MgCdZn2S4 (Cm)

This crystal was modelled from MgCdZn2Te4 (Cm; itself made from ZnTe by substitution) by replacing Te by S.

How was it computed?
We optimised the atoms and lattice with plane-wave PBEsol in VASP, keeping the symmetry. We then ran the hybrid HSE06@PBE (GPAW) on the result. For comparison we relaxed it with the machine-learned potential MACE-MPA-0.

Computing times, on virtual CPUs of a shared server
Method | k-points | One run
PBEsol (VASP) | 7×5×7 | not given
HSE06@PBE (GPAW) | 4×3×4 | 9.6 min on 6 CPUs
MACE-MPA-0 | n/a | under 1 s on 1 CPU
One run is the wall time to compute the 8-atom cell from scratch, at fixed geometry with those k-points, plus any analysis of its bands, orbitals and charges, which differs between methods.

The formation energy's elemental references include the S8 molecule.

Where are the atoms?
The crystal is monoclinic (Cm). Its primitive cell in extended XYZ format, in Å:
8
Lattice="0 3.9155 0 -3.2124 0 6.0209 7.3002 -1.9577 -0.0721" pbc="T T T"
Mg 3.413 1.958 0.491
Zn -0.493 1.958 1.012
Zn 1.715 0 3.466
Cd 5.131 1.958 3.928
S 0.073 0 5.102
S 5.646 1.958 1.481
S 1.572 1.958 2.143
S 3.746 0 4.631

Mg has 4 S at 2.42 to 2.47 Å; Zn has 4 S at 2.32 to 2.37 Å; Cd has 4 S at 2.50 Å.

What does the calculation predict?
Property | Method and value
Band gap (eV) | PBEsol gives 1.91, HSE06@PBE gives 3.08
Formation energy (eV/atom) | PBEsol gives −0.898, MACE-MPA-0 gives −0.909
Volume per atom (Å³) | PBEsol gives 21.40, MACE-MPA-0 gives 22.37
Bulk modulus (GPa) | MACE-MPA-0 gives 61
Harmonic-mean electron mass (m_e) | PBEsol gives 0.177
Harmonic-mean hole mass (m_e) | PBEsol gives 0.47

In PBEsol the gap is direct; the valence edge is mainly S p; the conduction edge is mainly S s and Zn s.

What is known of its stability?
At 0 K, MACE-MPA-0 finds no imaginary vibration in a supercell of 32 atoms.